Relaxed structures: InAs

The outermost plane of As on both faces of a (110) film of InAs was replaced by N, P or Sb. The film has 12 atoms in its cell. They relaxed, at the in-plane lattice that an earlier step gave it.

A (110) film of InAs, about 13 Å thick, relaxed in PBEsol (Quantum ESPRESSO):
12
Lattice="6.0779 0 0 0 4.2977 0 0 0 23.7666" pbc="T T F"
As 1.435 0 6.218
In 2.701 2.149 7.004
In 0.121 0 8.52
As 4.675 2.149 8.707
As 1.604 0 10.737
In 3.138 2.149 10.877
In 0.099 0 12.89
As 4.643 2.149 13.029
As 1.636 0 15.06
In 3.16 2.149 15.247
In 5.74 0 16.763
As 4.474 2.149 17.549

A (110) film of InAs, about 13 Å thick, with N for the outermost As, relaxed in PBEsol (Quantum ESPRESSO):
12
Lattice="6.0779 0 0 0 4.2977 0 0 0 24.3005" pbc="T T F"
N 1.751 0 7.433
In 2.376 2.149 7.425
In 0.114 0 8.778
As 4.649 2.149 8.819
As 1.599 0 11.041
In 3.187 2.149 11.073
In 0.148 0 13.228
As 4.638 2.149 13.26
As 1.61 0 15.481
In 3.153 2.149 15.523
In 5.415 0 16.876
N 4.79 2.149 16.867

A (110) film of InAs, about 13 Å thick, with P for the outermost As, relaxed in PBEsol (Quantum ESPRESSO):
12
Lattice="6.0779 0 0 0 4.2977 0 0 0 24.3005" pbc="T T F"
P 1.473 0 6.629
In 2.651 2.149 7.299
In 0.118 0 8.793
As 4.674 2.149 8.952
As 1.61 0 11.009
In 3.149 2.149 11.135
In 0.11 0 13.165
As 4.649 2.149 13.291
As 1.635 0 15.349
In 3.157 2.149 15.508
In 5.69 0 17.002
P 4.512 2.149 17.672

A (110) film of InAs, about 13 Å thick, with Sb for the outermost As, relaxed in PBEsol (Quantum ESPRESSO):
12
Lattice="6.0779 0 0 0 4.2977 0 0 0 24.3005" pbc="T T F"
Sb 1.385 0 6.238
In 2.804 2.149 7.223
In 0.117 0 8.77
As 4.675 2.149 9.019
As 1.586 0 10.993
In 3.109 2.149 11.163
In 0.07 0 13.137
As 4.625 2.149 13.308
As 1.636 0 15.281
In 3.156 2.149 15.531
In 5.843 0 17.077
Sb 4.424 2.149 18.062
